Relaxed structures: BaNi2GeSn

In BaNi2GeSn, every Sn atom was replaced by Si, In or Pb. Each began in the structure of BaNi2GeSn, and the atoms and the lattice relaxed within its symmetry.

BaNi2GeSn (I4mm), unstable to distortion according to a learned potential, relaxed in PBE (VASP):
{"group": "I4mm", "cell": {"a": 4.408, "c": 11.512}, "sites": [["Ba", "2a", 0, 0, 0.0066], ["Ge", "2a", 0, 0, 0.6632], ["Ni", "4b", 0, 0.5, 0.2399], ["Sn", "2a", 0, 0, 0.3503]]}
